Relaxed structures: LaPtNiAl

In LaPtNiAl, every Al atom was replaced by Si, Ga or Sn. Each began in the structure of LaPtNiAl, and the atoms and the lattice relaxed within its symmetry.

LaPtNiAl (R3m), relaxed in LDA (VASP):
{"group": "R3m", "cell": {"a": 4.213, "c": 14.687}, "sites": [["Al", "3a", 0, 0, 0.5015], ["La", "3a", 0, 0, 0.9995], ["Ni", "3a", 0, 0, 0.2011], ["Pt", "3a", 0, 0, 0.7943]]}

LaPtNiAl (R3m), relaxed in r2SCAN+rVV10 (our DFT code):
{"group": "R3m", "cell": {"a": 4.247, "c": 15.058}, "sites": [["Al", "3a", 0, 0, 0.4988], ["La", "3a", 0, 0, 0.0006], ["Ni", "3a", 0, 0, 0.8001], ["Pt", "3a", 0, 0, 0.2043]]}

LaPtNiAl (R3m), relaxed in SCAN+rVV10 (VASP):
{"group": "R3m", "cell": {"a": 4.206, "c": 15.151}, "sites": [["Al", "3a", 0, 0, 0.5001], ["La", "3a", 0, 0, 0], ["Ni", "3a", 0, 0, 0.1993], ["Pt", "3a", 0, 0, 0.7968]]}

LaPtNiAl (R3m), relaxed in HSE06 (our DFT code):
{"group": "R3m", "cell": {"a": 4.295, "c": 14.833}, "sites": [["Al", "3a", 0, 0, 0.5003], ["La", "3a", 0, 0, 0.9993], ["Ni", "3a", 0, 0, 0.8008], ["Pt", "3a", 0, 0, 0.2033]]}

LaPtNiAl (R3m), relaxed in HISS+SOC (our DFT code):
{"group": "R3m", "cell": {"a": 4.291, "c": 14.815}, "sites": [["Al", "3a", 0, 0, 0.4987], ["La", "3a", 0, 0, 0.0014], ["Ni", "3a", 0, 0, 0.1987], ["Pt", "3a", 0, 0, 0.7976]]}

LaPtNiAl (R3m), relaxed in vdW-DF-cx (SIESTA):
{"group": "R3m", "cell": {"a": 4.262, "c": 14.834}, "sites": [["Al", "3a", 0, 0, 0.502], ["La", "3a", 0, 0, 0.9987], ["Ni", "3a", 0, 0, 0.202], ["Pt", "3a", 0, 0, 0.7936]]}

LaPtNiSi (R3m), relaxed in PBEsol (our DFT code):
{"group": "R3m", "cell": {"a": 4.088, "c": 15.332}, "sites": [["La", "3a", 0, 0, 0.9978], ["Ni", "3a", 0, 0, 0.2009], ["Pt", "3a", 0, 0, 0.7948], ["Si", "3a", 0, 0, 0.5029]]}

LaPtNiSi (R3m), relaxed in LDA (VASP):
{"group": "R3m", "cell": {"a": 4.063, "c": 15.21}, "sites": [["La", "3a", 0, 0, 0.9975], ["Ni", "3a", 0, 0, 0.2013], ["Pt", "3a", 0, 0, 0.7941], ["Si", "3a", 0, 0, 0.5033]]}

LaPtNiSi (R3m), relaxed in r2SCAN+rVV10 (our DFT code):
{"group": "R3m", "cell": {"a": 4.093, "c": 15.518}, "sites": [["La", "3a", 0, 0, 0.002], ["Ni", "3a", 0, 0, 0.7996], ["Pt", "3a", 0, 0, 0.2048], ["Si", "3a", 0, 0, 0.4973]]}

LaPtNiSi (R3m), relaxed in HSE06 (our DFT code):
{"group": "R3m", "cell": {"a": 4.113, "c": 15.487}, "sites": [["La", "3a", 0, 0, 0.9989], ["Ni", "3a", 0, 0, 0.1999], ["Pt", "3a", 0, 0, 0.7964], ["Si", "3a", 0, 0, 0.5011]]}

LaPtNiSi (R3m), relaxed in HISS+SOC (our DFT code):
{"group": "R3m", "cell": {"a": 4.11, "c": 15.435}, "sites": [["La", "3a", 0, 0, 0.0002], ["Ni", "3a", 0, 0, 0.8005], ["Pt", "3a", 0, 0, 0.2023], ["Si", "3a", 0, 0, 0.5006]]}

LaPtNiGa (R3m), relaxed in PBEsol (our DFT code):
{"group": "R3m", "cell": {"a": 4.254, "c": 14.686}, "sites": [["Ga", "3a", 0, 0, 0.4955], ["La", "3a", 0, 0, 0.0005], ["Ni", "3a", 0, 0, 0.8016], ["Pt", "3a", 0, 0, 0.2061]]}

LaPtNiGa (R3m), relaxed in LDA (VASP):
{"group": "R3m", "cell": {"a": 4.213, "c": 14.587}, "sites": [["Ga", "3a", 0, 0, 0.5053], ["La", "3a", 0, 0, 0.9991], ["Ni", "3a", 0, 0, 0.1989], ["Pt", "3a", 0, 0, 0.793]]}

LaPtNiGa (R3m), relaxed in r2SCAN+rVV10 (our DFT code):
{"group": "R3m", "cell": {"a": 4.254, "c": 14.909}, "sites": [["Ga", "3a", 0, 0, 0.5049], ["La", "3a", 0, 0, 0.9993], ["Ni", "3a", 0, 0, 0.1978], ["Pt", "3a", 0, 0, 0.7944]]}

LaPtNiGa (R3m), relaxed in HSE06 (our DFT code):
{"group": "R3m", "cell": {"a": 4.314, "c": 14.676}, "sites": [["Ga", "3a", 0, 0, 0.4982], ["La", "3a", 0, 0, 0.9992], ["Ni", "3a", 0, 0, 0.802], ["Pt", "3a", 0, 0, 0.2043]]}

LaPtNiGa (R3m), relaxed in HISS+SOC (our DFT code):
{"group": "R3m", "cell": {"a": 4.307, "c": 14.658}, "sites": [["Ga", "3a", 0, 0, 0.5001], ["La", "3a", 0, 0, 0.0017], ["Ni", "3a", 0, 0, 0.1973], ["Pt", "3a", 0, 0, 0.7972]]}

LaPtNiSn (R3m), relaxed in PBEsol (our DFT code):
{"group": "R3m", "cell": {"a": 4.475, "c": 14.434}, "sites": [["La", "3a", 0, 0, 0.0002], ["Ni", "3a", 0, 0, 0.1946], ["Pt", "3a", 0, 0, 0.7896], ["Sn", "3a", 0, 0, 0.5119]]}

LaPtNiSn (R3m), relaxed in LDA (VASP):
{"group": "R3m", "cell": {"a": 4.446, "c": 14.29}, "sites": [["La", "3a", 0, 0, 0.0003], ["Ni", "3a", 0, 0, 0.1943], ["Pt", "3a", 0, 0, 0.7888], ["Sn", "3a", 0, 0, 0.5129]]}

LaPtNiSn (R3m), relaxed in r2SCAN+rVV10 (our DFT code):
{"group": "R3m", "cell": {"a": 4.474, "c": 14.691}, "sites": [["La", "3a", 0, 0, 0.9996], ["Ni", "3a", 0, 0, 0.8056], ["Pt", "3a", 0, 0, 0.2094], ["Sn", "3a", 0, 0, 0.489]]}

LaPtNiSn (R3m), relaxed in SCAN+rVV10 (VASP):
{"group": "R3m", "cell": {"a": 4.439, "c": 14.829}, "sites": [["La", "3a", 0, 0, 0.9987], ["Ni", "3a", 0, 0, 0.805], ["Pt", "3a", 0, 0, 0.208], ["Sn", "3a", 0, 0, 0.492]]}

LaPtNiSn (R3m), relaxed in HSE06 (our DFT code):
{"group": "R3m", "cell": {"a": 4.512, "c": 14.559}, "sites": [["La", "3a", 0, 0, 0.0007], ["Ni", "3a", 0, 0, 0.1942], ["Pt", "3a", 0, 0, 0.7915], ["Sn", "3a", 0, 0, 0.5099]]}

LaPtNiSn (R3m), relaxed in HISS+SOC (our DFT code):
{"group": "R3m", "cell": {"a": 4.491, "c": 14.651}, "sites": [["La", "3a", 0, 0, 0.9988], ["Ni", "3a", 0, 0, 0.8058], ["Pt", "3a", 0, 0, 0.2069], ["Sn", "3a", 0, 0, 0.4922]]}

LaPtNiSn (R3m), relaxed in vdW-DF-cx (SIESTA):
{"group": "R3m", "cell": {"a": 4.51, "c": 14.292}, "sites": [["La", "3a", 0, 0, 0.0001], ["Ni", "3a", 0, 0, 0.8028], ["Pt", "3a", 0, 0, 0.2134], ["Sn", "3a", 0, 0, 0.4874]]}

LaPtNiSi (R3m), held on the lattice of LaPtNiAl, relaxed in r2SCAN (our DFT code):
{"group": "R3m", "cell": {"a": 4.261, "c": 15.151}, "sites": [["La", "3a", 0, 0, 0.0002], ["Ni", "3a", 0, 0, 0.8035], ["Pt", "3a", 0, 0, 0.2013], ["Si", "3a", 0, 0, 0.4988]]}

LaPtNiSi (R3m), held on the lattice of LaPtNiAl, relaxed in PBEsol (our DFT code):
{"group": "R3m", "cell": {"a": 4.247, "c": 14.803}, "sites": [["La", "3a", 0, 0, 0.9996], ["Ni", "3a", 0, 0, 0.1973], ["Pt", "3a", 0, 0, 0.7981], ["Si", "3a", 0, 0, 0.5013]]}

LaPtNiSi (R3m), held on the lattice of LaPtNiAl, relaxed in LDA (VASP):
{"group": "R3m", "cell": {"a": 4.213, "c": 14.688}, "sites": [["La", "3a", 0, 0, 0.9994], ["Ni", "3a", 0, 0, 0.1977], ["Pt", "3a", 0, 0, 0.7974], ["Si", "3a", 0, 0, 0.5018]]}

LaPtNiSi (R3m), held on the lattice of LaPtNiAl, relaxed in r2SCAN+rVV10 (our DFT code):
{"group": "R3m", "cell": {"a": 4.247, "c": 15.059}, "sites": [["La", "3a", 0, 0, 0.0004], ["Ni", "3a", 0, 0, 0.803], ["Pt", "3a", 0, 0, 0.2017], ["Si", "3a", 0, 0, 0.4986]]}

LaPtNiSi (R3m), held on the lattice of LaPtNiAl, relaxed in HSE06 (our DFT code):
{"group": "R3m", "cell": {"a": 4.296, "c": 14.831}, "sites": [["La", "3a", 0, 0, 0.9991], ["Ni", "3a", 0, 0, 0.8036], ["Pt", "3a", 0, 0, 0.2006], ["Si", "3a", 0, 0, 0.5004]]}

LaPtNiSi (R3m), held on the lattice of LaPtNiAl, relaxed in HISS+SOC (our DFT code):
{"group": "R3m", "cell": {"a": 4.291, "c": 14.816}, "sites": [["La", "3a", 0, 0, 0.0015], ["Ni", "3a", 0, 0, 0.1962], ["Pt", "3a", 0, 0, 0.8001], ["Si", "3a", 0, 0, 0.4985]]}
